Ba3LaRuZnO8 (Amm2)

This crystal was modelled from Sr3LaRuZnO8 (Amm2) by replacing Sr by Ba.

Method
Structure relaxed by HSE06 in the program VASP. Relaxed separately: r2SCAN (VASP), the machine-learned potential SevenNet-0 and PBEsol (Quantum ESPRESSO).

Computing times, on virtual CPUs of a shared AMD EPYC server
Method | k-points | One run
HSE06 (VASP) | 2×2×2 | not given
PBEsol (Quantum ESPRESSO) | 5×5×5 | 8.9 min on 8 CPUs
r2SCAN (VASP) | 5×5×5 | not given
SevenNet-0 | n/a | under 1 s on 1 CPU
One run is the wall time to compute the 14-atom cell from scratch, at fixed geometry with those k-points, plus any analysis of its bands, orbitals and charges, which differs between methods. Semilocal runs correct the energies, forces and stresses of HSE06 (VASP) for a coarse k-mesh, and a single run's time leaves them out.

The HSE06 k-mesh is coarse, which can put its gap about 0.1 eV off. The spins were started parallel, and another order may lie lower.

Structure
The crystal is orthorhombic, Amm2 (No. 38), with a = 5.624 Å, b = 5.649 Å, c = 13.381 Å. Its sites are O 2a (0, 0, 0.5039), 2a (0, 0, 0.2076), 2b (1/2, 0, 0.6938), 2b (1/2, 0, 0.0567), 8f (0.246, 0.239, 0.3546); Zn 2b (1/2, 0, 0.8426); Ba 2a (0, 0, 0.0017), 2a (0, 0, 0.7125), 2b (1/2, 0, 0.5043); Ru 2a (0, 0, 0.3577); La 2b (1/2, 0, 0.2216). Zn has 5 O at 1.99 to 2.06 Å; Ru has 6 O at 1.93 to 2.01 Å.

Properties
Band gap (eV): HSE06 gives 2.55, r2SCAN gives 1.30, PBEsol gives 0.55
Formation energy (eV/atom): HSE06 gives −2.394, r2SCAN gives −2.580, SevenNet-0 gives −2.281, PBEsol gives −2.345
Spin moment per atom (μB): HSE06 gives 0.21, r2SCAN gives 0.21, PBEsol gives 0.21
Volume per atom (Å³): HSE06 gives 15.18, r2SCAN gives 15.26, SevenNet-0 gives 15.85, PBEsol gives 14.97

In HSE06 the conduction edge is mainly Ru d and O p. PBEsol+DMFT in the program w2dynamics has no result, as its self-consistent loop didn't settle.

Stability
At 0 K, SevenNet-0 finds it unstable, with imaginary vibration at the zone centre (down to 127i cm⁻¹).